Relaxed structures from a DFT study of interstitial Cu in C (Fd-3m)

They can include metastable forms, forms that only their symmetry keeps from distorting, and reference structures, such as a clean host or a free molecule. Many lattices were held, and may come from another functional.

A supercell with the defect (64 C and 1 Cu atoms, charge +1), relaxed in r2SCAN:
65
Lattice="0 0 7.1222 0 -7.1222 0 7.1222 0 0" pbc="T T T"
C 3.991 -3.101 0.449
C 2.241 -1.351 0.449
C 3.98 -6.687 0.455
C 2.253 -4.887 0.455
C 0.455 -3.089 0.455
C 5.777 -1.362 0.455
C 0.554 -6.787 0.554
C 5.678 -4.788 0.553
C 1.334 -4.008 1.334
C 3.116 -2.226 1.334
C 4.898 -0.444 1.334
C 3.116 -5.787 1.351
C 4.849 -3.959 1.382
C 6.677 -2.226 1.351
C 1.383 -0.493 1.383
C 6.677 -5.787 1.465
C 2.241 -6.681 2.241
C 3.991 -4.893 2.241
C 2.226 -3.116 2.225
C 5.783 -3.101 2.241
C 0.449 -1.351 2.241
C 4.007 -1.335 2.225
C 5.777 -6.687 2.252
C 0.455 -4.887 2.252
C 1.351 -5.787 3.116
C 4.881 -5.787 3.116
C 3.116 -4.007 3.116
C 6.677 -3.99 3.116
C 1.335 -2.226 3.116
C 4.897 -2.226 3.116
C 6.677 -0.461 3.116
C 3.116 -0.444 3.116
C 0.455 -6.687 3.979
C 3.991 -6.681 3.991
C 2.241 -4.893 3.991
C 5.777 -4.886 3.979
C 0.449 -3.101 3.991
C 4.007 -3.116 4.006
C 5.783 -1.351 3.991
C 2.226 -1.335 4.006
C 6.677 -5.787 4.767
C 1.383 -3.959 4.849
C 4.849 -0.493 4.849
C 3.116 -5.787 4.88
C 4.898 -4.008 4.897
C 3.116 -2.226 4.897
C 6.677 -2.226 4.88
C 1.334 -0.444 4.898
C 5.678 -6.786 5.678
C 0.554 -4.787 5.677
C 2.253 -6.687 5.776
C 3.979 -4.886 5.776
C 2.241 -3.101 5.783
C 5.777 -3.089 5.776
C 0.455 -1.362 5.776
C 3.991 -1.351 5.783
C 1.465 -5.787 6.677
C 4.767 -5.787 6.677
Cu 6.678 -5.788 6.677
C 3.116 -3.99 6.677
C 6.677 -3.877 6.677
C 1.352 -2.226 6.677
C 4.881 -2.226 6.677
C 6.677 -0.575 6.677
C 3.116 -0.461 6.677

A supercell with the defect (216 C and 1 Cu atoms, charge +1), relaxed in r2SCAN:
217
Lattice="0 0 10.6834 0 -10.6834 0 10.6834 0 0" pbc="T T T"
C 4.014 -10.242 0.449
C 5.779 -8.454 0.449
C 4.013 -6.669 0.446
C 2.234 -4.89 0.446
C 5.781 -4.891 0.447
C 9.344 -4.889 0.449
C 0.449 -3.124 0.449
C 4.012 -3.122 0.447
C 7.559 -3.122 0.446
C 5.781 -1.344 0.446
C 7.53 -10.25 0.456
C 2.263 -8.446 0.456
C 7.542 -6.652 0.452
C 0.457 -6.64 0.456
C 2.251 -1.361 0.452
C 9.337 -1.373 0.456
C 0.558 -10.351 0.558
C 9.235 -8.345 0.558
C 3.134 -9.349 1.349
C 6.659 -9.346 1.349
C 1.337 -7.566 1.337
C 4.895 -7.563 1.339
C 3.118 -5.784 1.336
C 6.663 -5.773 1.34
C 10.237 -5.769 1.349
C 1.339 -4.007 1.339
C 4.896 -4.006 1.337
C 8.454 -4.005 1.339
C 3.13 -2.239 1.34
C 6.675 -2.228 1.336
C 10.24 -2.244 1.349
C 4.898 -0.449 1.339
C 8.456 -0.447 1.337
C 8.402 -7.512 1.391
C 1.39 -0.5 1.391
C 10.238 -9.348 1.473
C 5.781 -10.239 2.234
C 4.013 -8.457 2.234
C 2.228 -6.675 2.228
C 5.781 -6.673 2.23
C 0.446 -4.89 2.234
C 4.007 -4.896 2.228
C 7.563 -4.891 2.23
C 2.23 -3.122 2.23
C 5.786 -3.117 2.228
C 9.347 -3.122 2.234
C 4.012 -1.34 2.23
C 7.566 -1.337 2.228
C 2.251 -10.245 2.251
C 9.337 -10.25 2.263
C 7.542 -8.451 2.251
C 0.457 -8.446 2.263
C 9.341 -6.652 2.251
C 0.452 -1.361 2.251
C 1.349 -9.349 3.134
C 4.896 -9.348 3.123
C 8.444 -9.346 3.134
C 3.118 -7.567 3.119
C 6.663 -7.563 3.13
C 10.237 -7.554 3.134
C 1.336 -5.784 3.119
C 4.894 -5.785 3.118
C 8.454 -5.773 3.13
C 3.118 -4.008 3.118
C 6.675 -4.004 3.118
C 10.238 -4.006 3.123
C 1.339 -2.239 3.13
C 4.898 -2.228 3.118
C 8.457 -2.228 3.119
C 10.24 -0.459 3.134
C 3.13 -0.449 3.13
C 6.675 -0.446 3.119
C 0.449 -10.242 4.014
C 4.012 -10.24 4.012
C 7.559 -10.239 4.012
C 2.234 -8.457 4.012
C 5.781 -8.456 4.012
C 9.344 -8.454 4.014
C 0.446 -6.669 4.012
C 4.007 -6.675 4.007
C 7.563 -6.673 4.012
C 2.228 -4.896 4.007
C 5.786 -4.895 4.007
C 9.346 -4.891 4.012
C 0.447 -3.122 4.012
C 4.008 -3.117 4.007
C 7.565 -3.117 4.007
C 2.23 -1.34 4.012
C 5.786 -1.338 4.007
C 9.347 -1.344 4.012
C 3.123 -9.348 4.897
C 6.67 -9.348 4.897
C 10.238 -9.348 4.897
C 1.339 -7.563 4.895
C 4.896 -7.566 4.897
C 8.454 -7.563 4.898
C 3.118 -5.785 4.895
C 6.675 -5.785 4.899
C 10.238 -5.779 4.897
C 1.337 -4.006 4.897
C 4.896 -4.006 4.897
C 8.456 -4.006 4.897
C 3.118 -2.228 4.899
C 6.675 -2.228 4.895
C 10.238 -2.233 4.897
C 1.339 -0.449 4.898
C 4.896 -0.447 4.897
C 8.454 -0.449 4.895
C 2.234 -10.239 5.78
C 5.781 -10.24 5.781
C 9.344 -10.242 5.779
C 0.449 -8.454 5.779
C 4.012 -8.456 5.781
C 7.559 -8.457 5.78
C 2.23 -6.673 5.781
C 5.786 -6.675 5.786
C 9.347 -6.669 5.78
C 0.447 -4.891 5.781
C 4.008 -4.895 5.785
C 7.565 -4.896 5.786
C 2.228 -3.117 5.786
C 5.786 -3.117 5.785
C 9.346 -3.122 5.781
C 0.446 -1.344 5.78
C 4.007 -1.338 5.786
C 7.563 -1.34 5.781
C 1.349 -9.346 6.659
C 4.896 -9.348 6.67
C 8.444 -9.349 6.659
C 3.13 -7.563 6.664
C 6.675 -7.567 6.675
C 10.24 -7.554 6.659
C 1.339 -5.773 6.664
C 4.898 -5.785 6.675
C 8.457 -5.784 6.675
C 3.118 -4.004 6.675
C 6.675 -4.008 6.675
C 10.238 -4.006 6.67
C 1.336 -2.228 6.675
C 4.894 -2.228 6.675
C 8.454 -2.239 6.664
C 10.237 -0.459 6.659
C 3.118 -0.446 6.675
C 6.663 -0.449 6.664
C 0.457 -10.25 7.53
C 7.542 -10.245 7.542
C 2.251 -8.451 7.542
C 9.337 -8.446 7.53
C 0.452 -6.652 7.542
C 9.341 -1.361 7.542
C 4.013 -10.239 7.559
C 5.781 -8.457 7.559
C 4.012 -6.673 7.563
C 7.566 -6.675 7.565
C 2.23 -4.891 7.563
C 5.786 -4.896 7.565
C 9.347 -4.89 7.559
C 0.446 -3.122 7.559
C 4.007 -3.117 7.565
C 7.563 -3.122 7.563
C 2.228 -1.337 7.565
C 5.781 -1.34 7.563
C 10.238 -9.348 8.321
C 3.134 -9.346 8.444
C 6.659 -9.349 8.444
C 1.39 -7.512 8.403
C 10.24 -5.769 8.444
C 10.237 -2.244 8.444
C 8.402 -0.5 8.403
C 4.898 -7.563 8.454
C 8.456 -7.566 8.456
C 3.13 -5.773 8.454
C 6.675 -5.784 8.457
C 1.339 -4.005 8.454
C 4.896 -4.006 8.456
C 8.454 -4.007 8.454
C 3.118 -2.228 8.457
C 6.663 -2.239 8.454
C 1.337 -0.447 8.456
C 4.895 -0.449 8.454
C 9.235 -10.351 9.235
C 0.558 -8.345 9.235
C 2.263 -10.25 9.337
C 5.779 -10.242 9.344
C 4.014 -8.454 9.344
C 7.53 -8.446 9.337
C 2.251 -6.652 9.341
C 5.781 -6.669 9.347
C 9.337 -6.64 9.337
C 0.449 -4.889 9.344
C 4.012 -4.891 9.346
C 7.559 -4.89 9.347
C 2.234 -3.122 9.347
C 5.781 -3.122 9.346
C 9.344 -3.124 9.344
C 0.457 -1.373 9.337
C 7.542 -1.361 9.341
C 4.013 -1.344 9.347
C 1.472 -9.348 10.238
C 4.896 -9.348 10.238
C 8.32 -9.348 10.238
Cu 10.238 -9.348 10.238
C 3.134 -7.554 10.237
C 6.659 -7.554 10.24
C 10.238 -7.43 10.238
C 1.349 -5.769 10.237
C 4.896 -5.779 10.238
C 8.444 -5.769 10.24
C 3.123 -4.006 10.238
C 6.67 -4.006 10.238
C 10.238 -4.006 10.238
C 1.349 -2.244 10.24
C 4.896 -2.233 10.238
C 8.444 -2.244 10.237
C 10.238 -0.582 10.238
C 3.134 -0.459 10.24
C 6.659 -0.459 10.237

A supercell with the defect (64 C and 1 Cu atoms, charge +1), relaxed in HSE06 with r2SCAN's correction to the forces for the k-mesh:
65
Lattice="0 0 7.0868 0 -7.0868 0 7.0868 0 0" pbc="T T T"
C 3.972 -3.087 0.445
C 2.23 -1.345 0.445
C 0.551 -6.753 0.548
C 3.96 -6.656 0.452
C 2.243 -4.863 0.452
C 5.651 -4.765 0.55
C 0.455 -3.075 0.452
C 5.748 -1.357 0.452
C 3.1 -5.758 1.345
C 1.327 -3.987 1.328
C 3.099 -2.214 1.329
C 6.643 -2.214 1.345
C 4.872 -0.442 1.328
C 4.822 -3.937 1.378
C 1.377 -0.491 1.378
C 6.643 -5.758 1.457
C 5.748 -6.656 2.241
C 2.23 -6.649 2.228
C 0.455 -4.863 2.241
C 3.972 -4.87 2.228
C 2.215 -3.102 2.213
C 5.755 -3.087 2.228
C 0.447 -1.345 2.228
C 3.987 -1.33 2.213
C 1.344 -5.758 3.101
C 4.855 -5.758 3.101
C 3.099 -3.987 3.101
C 6.643 -3.97 3.101
C 1.327 -2.214 3.101
C 4.872 -2.214 3.101
C 6.643 -0.458 3.101
C 3.1 -0.442 3.101
C 0.455 -6.656 3.958
C 3.972 -6.649 3.97
C 2.23 -4.87 3.97
C 5.748 -4.863 3.958
C 0.447 -3.087 3.97
C 3.987 -3.102 3.985
C 2.215 -1.33 3.985
C 5.755 -1.345 3.97
C 6.643 -5.758 4.745
C 1.376 -3.937 4.824
C 4.823 -0.491 4.824
C 3.1 -5.758 4.857
C 4.872 -3.987 4.873
C 3.1 -2.214 4.873
C 6.643 -2.214 4.857
C 1.327 -0.442 4.873
C 5.652 -6.753 5.649
C 0.551 -4.767 5.649
C 2.243 -6.656 5.746
C 3.96 -4.863 5.746
C 5.748 -3.074 5.746
C 0.455 -1.358 5.746
C 2.23 -3.087 5.753
C 3.972 -1.345 5.753
C 1.456 -5.758 6.644
C 4.743 -5.757 6.644
Cu 6.643 -5.758 6.644
C 3.1 -3.97 6.644
C 6.643 -3.858 6.644
C 1.344 -2.214 6.644
C 4.855 -2.214 6.644
C 6.643 -0.57 6.644
C 3.1 -0.458 6.644

A supercell with the defect (64 C and 1 Cu atoms, charge +1), relaxed in PBEsol with r2SCAN's correction to the forces for the k-mesh:
65
Lattice="0 0 7.1099 0 -7.1099 0 7.1099 0 0" pbc="T T T"
C 3.984 -3.096 0.447
C 2.238 -1.35 0.447
C 3.973 -6.678 0.454
C 2.249 -4.879 0.454
C 0.456 -3.085 0.454
C 5.767 -1.361 0.454
C 0.556 -6.778 0.551
C 5.666 -4.778 0.554
C 3.109 -5.776 1.35
C 1.331 -4 1.332
C 3.109 -2.221 1.333
C 6.665 -2.221 1.35
C 4.888 -0.443 1.332
C 4.837 -3.948 1.384
C 1.382 -0.494 1.383
C 6.664 -5.776 1.462
C 2.238 -6.671 2.236
C 5.767 -6.678 2.247
C 0.456 -4.878 2.247
C 3.984 -4.885 2.236
C 2.222 -3.112 2.22
C 5.774 -3.096 2.236
C 0.449 -1.35 2.236
C 4 -1.334 2.22
C 1.348 -5.776 3.111
C 4.871 -5.776 3.111
C 3.109 -3.999 3.111
C 6.665 -3.983 3.111
C 1.332 -2.222 3.111
C 4.887 -2.221 3.111
C 6.665 -0.46 3.111
C 3.11 -0.444 3.111
C 0.456 -6.678 3.971
C 3.985 -6.671 3.982
C 2.238 -4.886 3.982
C 5.767 -4.879 3.971
C 0.449 -3.096 3.982
C 4 -3.112 3.998
C 5.774 -1.35 3.982
C 2.223 -1.335 3.998
C 6.665 -5.777 4.76
C 1.382 -3.95 4.839
C 4.838 -0.494 4.839
C 3.11 -5.776 4.872
C 4.888 -4 4.889
C 3.11 -2.222 4.889
C 6.665 -2.222 4.872
C 1.331 -0.443 4.889
C 5.669 -6.777 5.665
C 0.555 -4.781 5.665
C 2.25 -6.678 5.764
C 3.973 -4.878 5.765
C 2.238 -3.096 5.772
C 5.767 -3.085 5.765
C 0.456 -1.362 5.764
C 3.985 -1.35 5.772
C 1.46 -5.777 6.665
C 4.758 -5.776 6.667
Cu 6.663 -5.776 6.667
C 3.109 -3.983 6.666
C 6.664 -3.87 6.666
C 1.348 -2.222 6.666
C 4.871 -2.221 6.666
C 6.665 -0.572 6.665
C 3.11 -0.46 6.666
